Crystal record: AuAg3In2 (Amm2)

The starting structure is that of Ag (Im-3m), with 1/3 of the Ag replaced by In and 1/6 of the Ag replaced by Au in one ordered arrangement.

How was it computed?
The DFT code relaxed the cell in r2SCAN, with the DFT code's soft PAW datasets, plane waves to 500 eV, Gaussian smearing of 0.1 eV. A copy was also relaxed with PBEsol.

Computing times, on virtual CPUs of a shared AMD EPYC server
Method | k-points | One run
r2SCAN | 9×10×10 | 3.3 min on 1 CPU
PBEsol | 9×10×10 | 90 s on 1 CPU
r2SCAN+SOC | 9×10×10 | 4.8 min on 4 CPUs
HSE06 | 7×8×8 | 3.8 min on 8 CPUs
One run is the wall time to compute the 6-atom cell from scratch, at fixed geometry with those k-points, plus any analysis of its bands, orbitals and charges, which differs between methods.

The plasma energy is the unscreened one, from the bands' slopes on the Fermi surface, which was sampled on a fine grid of its own, and not on the k-mesh. It is not the plasmon's energy, which is shifted by transitions between bands. Among metals that have been measured, Drude fits to optical data mostly come within 10% of such values for simple and noble metals. They are up to about 40% lower for transition metals and their compounds, and lower still for strongly correlated ones. The mean over directions is a root mean square. Spin-orbit coupling can matter with Au: in tests on metals with 5d elements, it lowered the plasma energy by 5% typically and 17% at most. The resistivity is only the part that phonons cause in a perfect, ordered crystal, by the Boltzmann equation with harmonic phonons and no thermal expansion. In tests, half of 74 compounds measured 1.1 to 2 times r2SCAN's value, or 1.2 to 2.1 times PBEsol's, in part from their defects. A quarter measured more, carbides often several times as much, and a few about a third less than was computed. Spin-orbit coupling is left out, and can matter with Au: in tests with Ta, W, Re, Ir and Pt, leaving it out put the resistivity 4 to 36% low. The mean over directions is the inverse of the mean conductivity, and is near a polycrystal's value.

Where are the atoms?
{"space_group": "Amm2 (No. 38)", "abc_angstrom": [4.295, 4.271, 12.397], "angles": [90, 90, 90], "sites": [["Ag", "2a", 0, 0, 0.0005], ["Ag", "2b", 0.5, 0, 0.835], ["Ag", "2b", 0.5, 0, 0.1642], ["In", "2b", 0.5, 0, 0.492], ["In", "2a", 0, 0, 0.6764], ["Au", "2a", 0, 0, 0.332]]}

What is known of its stability?
At 0 K, r2SCAN finds no imaginary vibration in a supercell of 162 atoms.

What does the calculation predict?
Formation energy (eV/atom): r2SCAN gives −0.078, PBEsol gives −0.084
Volume per atom (Å³): r2SCAN gives 18.95, PBEsol gives 18.33
Resistivity from phonons at 300 K (mean over directions), in μΩ cm: r2SCAN gives 8.39, PBEsol gives 7.17
Drude plasma energy (mean over directions), in eV: r2SCAN gives 7.79, PBEsol gives 7.77

It has no band gap in r2SCAN. It has none in HSE06 either.